Crystal record: CdCu2Zn2Se5 (R3m)

CdCu2Zn2Se5 was built from CdHg2Zn2Se5 (R3m; itself made from ZnSe by substitution) by replacing Hg by Cu.

r2SCAN: meta-GGA DFT (our DFT code), gave the structure
HSE06: hybrid DFT (our DFT code), relaxed for itself
PBEsol: plane-wave DFT (our DFT code), relaxed for itself

Computing times, on virtual CPUs of a shared AMD EPYC server
Method | k-points | One run
r2SCAN (our DFT code) | 8×8×8 | 3.7 min on 1 CPU
PBEsol (our DFT code) | 8×8×8 | 2.3 min on 1 CPU
r2SCAN+SOC (our DFT code) | 8×8×8 | 3.9 min on 4 CPUs
TASK (VASP) | 8×8×8 | not given
HISS+SOC (our DFT code) | 5×5×5 | 6 min on 16 CPUs
HSE06 (our DFT code) | 8×8×8 | 3.1 min on 16 CPUs
One run is the wall time to compute the 10-atom cell from scratch, at fixed geometry with those k-points, plus any analysis of its bands, orbitals and charges, which differs between methods.

HSE06 tends to make a metal's bands too wide and its moments too large, so a GGA is often nearer to measurement. The density of states is a broadened average over interpolated bands, and can be 20% or more from the value at the Fermi level itself.

Property | Method and value
Formation energy (eV/atom) | r2SCAN gives −0.513, HSE06 gives −0.478, PBEsol gives −0.376
Volume per atom (Å³) | r2SCAN gives 22.72, HSE06 gives 23.08, PBEsol gives 22.20
Density of states at E_F (states/eV per atom) | r2SCAN gives 0.48, HSE06 gives 0.40, PBEsol gives 0.48
Highest phonon at Γ (cm⁻¹) | r2SCAN gives 215, PBEsol gives 217

It has no band gap in r2SCAN, and the states at the Fermi level are mainly Se p and Cu d. It has none in HSE06 either.

At 0 K, r2SCAN finds no imaginary vibration at the zone centre.

{"space_group": "R3m (No. 160, hexagonal axes)", "abc_angstrom": [3.979, 3.979, 49.716], "angles": [90, 90, 120], "sites": [["Zn", "3a", 0, 0, 0.2001], ["Zn", "3a", 0, 0, 0.8004], ["Se", "3a", 0, 0, 0.6444], ["Se", "3a", 0, 0, 0.2492], ["Se", "3a", 0, 0, 0.8499], ["Se", "3a", 0, 0, 0.4506], ["Se", "3a", 0, 0, 0.0548], ["Cd", "3a", 0, 0, 0.0022], ["Cu", "3a", 0, 0, 0.5963], ["Cu", "3a", 0, 0, 0.4021]]}